Relaxed structures: Ca2SnSe2S

Biaxial strain was applied to Ca2SnSe2S in the (001) plane. Positive strain is tensile. Indices refer to the conventional cell of the ordered crystal (Imm2). The atoms and the rest of the lattice relaxed, so that the only stress is the imposed one.

Ca2SnSe2S (Imm2), relaxed in rSCAN (VASP):
{"group": "Imm2", "cell": {"a": 4.167, "b": 5.912, "c": 12.573}, "sites": [["Ca", "2a", 0, 0, 0.1651], ["Ca", "2a", 0, 0, 0.8277], ["S", "2b", 0, 0.5, 0.1722], ["Se", "2b", 0, 0.5, 0.4989], ["Se", "2b", 0, 0.5, 0.8306], ["Sn", "2a", 0, 0, 0.5055]]}

Ca2SnSe2S (Imm2), relaxed in LDA (CP2K):
{"group": "Imm2", "cell": {"a": 4.087, "b": 5.799, "c": 12.336}, "sites": [["Ca", "2a", 0, 0, 0.165], ["Ca", "2a", 0, 0, 0.8283], ["S", "2b", 0, 0.5, 0.1717], ["Se", "2b", 0, 0.5, 0.4986], ["Se", "2b", 0, 0.5, 0.8308], ["Sn", "2a", 0, 0, 0.5057]]}

Ca2SnSe2S (Imm2), +0.75% biaxial strain in the (001) plane, relaxed in r2SCAN (our DFT code):
{"group": "Imm2", "cell": {"a": 4.196, "b": 5.956, "c": 12.516}, "sites": [["Ca", "2a", 0, 0, 0.1653], ["Ca", "2a", 0, 0, 0.8278], ["S", "2b", 0, 0.5, 0.172], ["Se", "2b", 0, 0.5, 0.4989], ["Se", "2b", 0, 0.5, 0.8305], ["Sn", "2a", 0, 0, 0.5055]]}

Ca2SnSe2S (Imm2), +0.75% biaxial strain in the (001) plane, relaxed in PBEsol (our DFT code):
{"group": "Imm2", "cell": {"a": 4.149, "b": 5.893, "c": 12.377}, "sites": [["Ca", "2a", 0, 0, 0.1652], ["Ca", "2a", 0, 0, 0.8276], ["S", "2b", 0, 0.5, 0.1719], ["Se", "2b", 0, 0.5, 0.4986], ["Se", "2b", 0, 0.5, 0.8308], ["Sn", "2a", 0, 0, 0.5059]]}

Ca2SnSe2S (Imm2), +0.75% biaxial strain in the (001) plane, relaxed in rSCAN (VASP):
{"group": "Imm2", "cell": {"a": 4.198, "b": 5.956, "c": 12.514}, "sites": [["Ca", "2a", 0, 0, 0.1652], ["Ca", "2a", 0, 0, 0.8277], ["S", "2b", 0, 0.5, 0.1722], ["Se", "2b", 0, 0.5, 0.499], ["Se", "2b", 0, 0.5, 0.8306], ["Sn", "2a", 0, 0, 0.5053]]}

Ca2SnSe2S (Imm2), +0.75% biaxial strain in the (001) plane, relaxed in LDA (CP2K):
{"group": "Imm2", "cell": {"a": 4.117, "b": 5.843, "c": 12.274}, "sites": [["Ca", "2a", 0, 0, 0.165], ["Ca", "2a", 0, 0, 0.8281], ["S", "2b", 0, 0.5, 0.1718], ["Se", "2b", 0, 0.5, 0.4986], ["Se", "2b", 0, 0.5, 0.8308], ["Sn", "2a", 0, 0, 0.5057]]}

Ca2SnSe2S (Imm2), +1.5% biaxial strain in the (001) plane, relaxed in r2SCAN (our DFT code):
{"group": "Imm2", "cell": {"a": 4.228, "b": 6.0, "c": 12.455}, "sites": [["Ca", "2a", 0, 0, 0.1653], ["Ca", "2a", 0, 0, 0.8277], ["S", "2b", 0, 0.5, 0.1721], ["Se", "2b", 0, 0.5, 0.4989], ["Se", "2b", 0, 0.5, 0.8305], ["Sn", "2a", 0, 0, 0.5055]]}

Ca2SnSe2S (Imm2), +1.5% biaxial strain in the (001) plane, relaxed in PBEsol (our DFT code):
{"group": "Imm2", "cell": {"a": 4.18, "b": 5.937, "c": 12.314}, "sites": [["Ca", "2a", 0, 0, 0.1652], ["Ca", "2a", 0, 0, 0.8275], ["S", "2b", 0, 0.5, 0.1719], ["Se", "2b", 0, 0.5, 0.4986], ["Se", "2b", 0, 0.5, 0.8308], ["Sn", "2a", 0, 0, 0.5059]]}

Ca2SnSe2S (Imm2), +1.5% biaxial strain in the (001) plane, relaxed in rSCAN (VASP):
{"group": "Imm2", "cell": {"a": 4.229, "b": 6.0, "c": 12.456}, "sites": [["Ca", "2a", 0, 0, 0.1653], ["Ca", "2a", 0, 0, 0.8274], ["S", "2b", 0, 0.5, 0.1723], ["Se", "2b", 0, 0.5, 0.4991], ["Se", "2b", 0, 0.5, 0.8307], ["Sn", "2a", 0, 0, 0.5052]]}

Ca2SnSe2S (Imm2), +1.5% biaxial strain in the (001) plane, relaxed in LDA (CP2K):
{"group": "Imm2", "cell": {"a": 4.148, "b": 5.886, "c": 12.214}, "sites": [["Ca", "2a", 0, 0, 0.165], ["Ca", "2a", 0, 0, 0.828], ["S", "2b", 0, 0.5, 0.1719], ["Se", "2b", 0, 0.5, 0.4986], ["Se", "2b", 0, 0.5, 0.8308], ["Sn", "2a", 0, 0, 0.5057]]}

Ca2SnSe2S (Imm2), +2.25% biaxial strain in the (001) plane, relaxed in r2SCAN (our DFT code):
{"group": "Imm2", "cell": {"a": 4.259, "b": 6.044, "c": 12.396}, "sites": [["Ca", "2a", 0, 0, 0.1653], ["Ca", "2a", 0, 0, 0.8275], ["S", "2b", 0, 0.5, 0.1721], ["Se", "2b", 0, 0.5, 0.4989], ["Se", "2b", 0, 0.5, 0.8306], ["Sn", "2a", 0, 0, 0.5055]]}

Ca2SnSe2S (Imm2), +2.25% biaxial strain in the (001) plane, relaxed in PBEsol (our DFT code):
{"group": "Imm2", "cell": {"a": 4.211, "b": 5.981, "c": 12.253}, "sites": [["Ca", "2a", 0, 0, 0.1652], ["Ca", "2a", 0, 0, 0.8274], ["S", "2b", 0, 0.5, 0.172], ["Se", "2b", 0, 0.5, 0.4987], ["Se", "2b", 0, 0.5, 0.8308], ["Sn", "2a", 0, 0, 0.5059]]}

Ca2SnSe2S (Imm2), +2.25% biaxial strain in the (001) plane, relaxed in rSCAN (VASP):
{"group": "Imm2", "cell": {"a": 4.261, "b": 6.045, "c": 12.397}, "sites": [["Ca", "2a", 0, 0, 0.1653], ["Ca", "2a", 0, 0, 0.8273], ["S", "2b", 0, 0.5, 0.1724], ["Se", "2b", 0, 0.5, 0.4992], ["Se", "2b", 0, 0.5, 0.8308], ["Sn", "2a", 0, 0, 0.5051]]}

Ca2SnSe2S (Imm2), +2.25% biaxial strain in the (001) plane, relaxed in LDA (CP2K):
{"group": "Imm2", "cell": {"a": 4.179, "b": 5.93, "c": 12.155}, "sites": [["Ca", "2a", 0, 0, 0.165], ["Ca", "2a", 0, 0, 0.8279], ["S", "2b", 0, 0.5, 0.172], ["Se", "2b", 0, 0.5, 0.4986], ["Se", "2b", 0, 0.5, 0.8308], ["Sn", "2a", 0, 0, 0.5057]]}

Ca2SnSe2S (Imm2), +2.25% biaxial strain in the (001) plane, other dimensions held, relaxed in r2SCAN (our DFT code):
{"group": "Imm2", "cell": {"a": 4.259, "b": 6.044, "c": 12.582}, "sites": [["Ca", "2a", 0, 0, 0.1653], ["Ca", "2a", 0, 0, 0.8275], ["S", "2b", 0, 0.5, 0.1721], ["Se", "2b", 0, 0.5, 0.4991], ["Se", "2b", 0, 0.5, 0.8305], ["Sn", "2a", 0, 0, 0.5054]]}

Ca2SnSe2S (Imm2), +2.25% biaxial strain in the (001) plane, other dimensions held, relaxed in PBEsol (our DFT code):
{"group": "Imm2", "cell": {"a": 4.211, "b": 5.981, "c": 12.442}, "sites": [["Ca", "2a", 0, 0, 0.1653], ["Ca", "2a", 0, 0, 0.8274], ["S", "2b", 0, 0.5, 0.1719], ["Se", "2b", 0, 0.5, 0.4988], ["Se", "2b", 0, 0.5, 0.8309], ["Sn", "2a", 0, 0, 0.5057]]}

Ca2SnSe2S (Imm2), +2.25% biaxial strain in the (001) plane, other dimensions held, relaxed in rSCAN (VASP):
{"group": "Imm2", "cell": {"a": 4.261, "b": 6.045, "c": 12.573}, "sites": [["Ca", "2a", 0, 0, 0.1653], ["Ca", "2a", 0, 0, 0.8275], ["S", "2b", 0, 0.5, 0.1722], ["Se", "2b", 0, 0.5, 0.4992], ["Se", "2b", 0, 0.5, 0.8306], ["Sn", "2a", 0, 0, 0.5052]]}

Ca2SnSe2S (Imm2), +2.25% biaxial strain in the (001) plane, other dimensions held, relaxed in LDA (CP2K):
{"group": "Imm2", "cell": {"a": 4.179, "b": 5.93, "c": 12.336}, "sites": [["Ca", "2a", 0, 0, 0.1651], ["Ca", "2a", 0, 0, 0.8279], ["S", "2b", 0, 0.5, 0.1719], ["Se", "2b", 0, 0.5, 0.4987], ["Se", "2b", 0, 0.5, 0.8308], ["Sn", "2a", 0, 0, 0.5056]]}
